Cs4TiSnCl12 (P4/mmm)

Cs4TiSnCl12 was derived from Cs2PbCl6 (Fm-3m) by replacing 50% of the Pb by Sn in an ordered pattern, then replacing Pb by Ti.

The geometry is from PBEsol (GPAW, 550 eV cutoff) under symmetry constraints. Single-point runs followed with r2SCAN (VASP). Values from the machine-learned potential PET-MAD-S 1.6 follow a separate relaxation.

Computing times, on virtual CPUs of a shared server
Method | k-points | One run
PBEsol (GPAW) | 3×3×2 | 3.7 min on 2 CPUs
r2SCAN (VASP) | 3×3×2 | not given
PET-MAD-S 1.6 | n/a | under 1 s on 1 CPU
One run is the wall time to compute the 18-atom cell from scratch, at fixed geometry with those k-points, plus any analysis of its bands, orbitals and charges, which differs between methods.

Band gap (eV): PBEsol gives 2.32, r2SCAN gives 2.65
Formation energy (eV/atom): PBEsol gives −1.779, PET-MAD-S 1.6 gives −1.987
Volume per atom (Å³): PBEsol gives 29.84, PET-MAD-S 1.6 gives 31.15
Bulk modulus (GPa): PET-MAD-S 1.6 gives 11
Harmonic-mean electron mass (m_e): PBEsol gives 3.224

In PBEsol the gap is direct; the valence edge is mainly Cl p; the conduction edge is mainly Ti d. Local-orbital PBE in the program CP2K disagrees on the volume per atom, giving 33.54 Å³.

At 0 K, PET-MAD-S 1.6 finds no imaginary vibration in a supercell of 72 atoms.

data_Cs4TiSnCl12
_symmetry_space_group_name_H-M 'P4/mmm'
_symmetry_Int_Tables_number 123
_cell_length_a 7.248
_cell_length_b 7.248
_cell_length_c 10.225
_cell_angle_alpha 90
_cell_angle_beta 90
_cell_angle_gamma 90
loop_
_atom_site_label
_atom_site_fract_x
_atom_site_fract_y
_atom_site_fract_z
Cl1 0.2713 0.2713 0.5
Cl2 0.2388 0.2388 0
Cl3 0 0 0.2397
Cl4 0.5 0.5 0.2712
Cs1 0 0.5 0.2529
Sn1 0 0 0
Ti1 0.5 0.5 0.5

Ti has 6 Cl at 2.34 Å; Sn has 6 Cl at 2.45 Å.